Relaxed structures: ZnSnN2

The crystal structure of ZnSnN2 was changed from Ima2 to P21/c, P3m1 or Pna21. The composition was held, and the atoms and the lattice relaxed within each structure's symmetry.

ZnSnN2 (P21/c), relaxed in LDA (VASP):
{"group": "P2_1/c", "cell": {"a": 5.669, "b": 6.643, "c": 5.821, "beta": 91.16}, "sites": [["N", "4e", 0.1867, 0.6355, 0.5911], ["N", "4e", 0.3212, 0.1301, 0.5867], ["Sn", "4e", 0.1853, 0.1326, 0.906], ["Zn", "4e", 0.3182, 0.6354, 0.9117]]}

ZnSnN2 (P3m1), relaxed in r2SCAN (VASP):
{"group": "P3m1", "cell": {"a": 3.391, "c": 5.473}, "sites": [["N", "1a", 0, 0, 0.1292], ["N", "1b", "1/3", "2/3", 0.6142], ["Sn", "1b", "1/3", "2/3", 0.9832], ["Zn", "1a", 0, 0, 0.5134]]}

ZnSnN2 (P3m1), relaxed in LDA (VASP):
{"group": "P3m1", "cell": {"a": 3.353, "c": 5.409}, "sites": [["N", "1a", 0, 0, 0.1324], ["N", "1b", "1/3", "2/3", 0.6119], ["Sn", "1b", "1/3", "2/3", 0.9835], ["Zn", "1a", 0, 0, 0.5123]]}

ZnSnN2 (Pna21), relaxed in LDA (VASP):
{"group": "Pna2_1", "cell": {"a": 5.788, "b": 6.654, "c": 5.425}, "sites": [["N", "4a", 0.0781, 0.6227, 0.3718], ["N", "4a", 0.0839, 0.1273, 0.3801], ["Sn", "4a", 0.0891, 0.1248, 0.9997], ["Zn", "4a", 0.0829, 0.6251, 0.9995]]}
